Relaxed structures: Mo3Ge

In Mo3Ge, one Ge atom in 8 was replaced by Mg or Pd. All runs used one cell of 32 atoms, in which the atoms and the lattice relaxed.

Mg substituting for Ge in Mo3Ge (Pm-3n), 1 in 8, relaxed in r2SCAN:
{"group": "Im-3", "cell": {"a": 9.885}, "sites": [["Ge", "6b", 0, 0, 0.5], ["Ge", "8c", 0.25, 0.25, 0.25], ["Mg", "2a", 0, 0, 0], ["Mo", "24g", 0, 0.1253, 0.2523], ["Mo", "24g", 0, 0.3747, 0.2492]]}

Mg substituting for Ge in Mo3Ge (Pm-3n), 1 in 8, relaxed in PBEsol:
{"group": "Im-3", "cell": {"a": 9.832}, "sites": [["Ge", "6b", 0, 0, 0.5], ["Ge", "8c", 0.25, 0.25, 0.25], ["Mg", "2a", 0, 0, 0], ["Mo", "24g", 0, 0.1253, 0.2523], ["Mo", "24g", 0, 0.3747, 0.2492]]}

Mg substituting for Ge in Mo3Ge (Pm-3n), 1 in 8, relaxed in HSE06:
{"group": "Im-3", "cell": {"a": 9.834}, "sites": [["Ge", "6b", 0, 0, 0.5], ["Ge", "8c", 0.25, 0.25, 0.25], ["Mg", "2a", 0, 0, 0], ["Mo", "24g", 0, 0.1253, 0.2523], ["Mo", "24g", 0, 0.3746, 0.2493]]}

Mg substituting for Ge in Mo3Ge (Pm-3n), 1 in 8, relaxed in HISS:
{"group": "Im-3", "cell": {"a": 9.798}, "sites": [["Ge", "6b", 0, 0, 0.5], ["Ge", "8c", 0.25, 0.25, 0.25], ["Mg", "2a", 0, 0, 0], ["Mo", "24g", 0, 0.1253, 0.2524], ["Mo", "24g", 0, 0.3747, 0.2493]]}

Pd substituting for Ge in Mo3Ge (Pm-3n), 1 in 8, relaxed in r2SCAN:
{"group": "Im-3", "cell": {"a": 9.878}, "sites": [["Ge", "6b", 0, 0, 0.5], ["Ge", "8c", 0.25, 0.25, 0.25], ["Mo", "24g", 0, 0.1259, 0.2511], ["Mo", "24g", 0, 0.3749, 0.2495], ["Pd", "2a", 0, 0, 0]]}

Pd substituting for Ge in Mo3Ge (Pm-3n), 1 in 8, relaxed in PBEsol:
{"group": "Im-3", "cell": {"a": 9.825}, "sites": [["Ge", "6b", 0, 0, 0.5], ["Ge", "8c", 0.25, 0.25, 0.25], ["Mo", "24g", 0, 0.1259, 0.2509], ["Mo", "24g", 0, 0.3749, 0.2495], ["Pd", "2a", 0, 0, 0]]}

Pd substituting for Ge in Mo3Ge (Pm-3n), 1 in 8, relaxed in HSE06:
{"group": "Im-3", "cell": {"a": 9.828}, "sites": [["Ge", "6b", 0, 0, 0.5], ["Ge", "8c", 0.25, 0.25, 0.25], ["Mo", "24g", 0, 0.1261, 0.2509], ["Mo", "24g", 0, 0.3748, 0.2496], ["Pd", "2a", 0, 0, 0]]}

Pd substituting for Ge in Mo3Ge (Pm-3n), 1 in 8, relaxed in HISS:
{"group": "Im-3", "cell": {"a": 9.793}, "sites": [["Ge", "6b", 0, 0, 0.5], ["Ge", "8c", 0.25, 0.25, 0.25], ["Mo", "24g", 0, 0.1263, 0.2512], ["Mo", "24g", 0, 0.3747, 0.2498], ["Pd", "2a", 0, 0, 0]]}
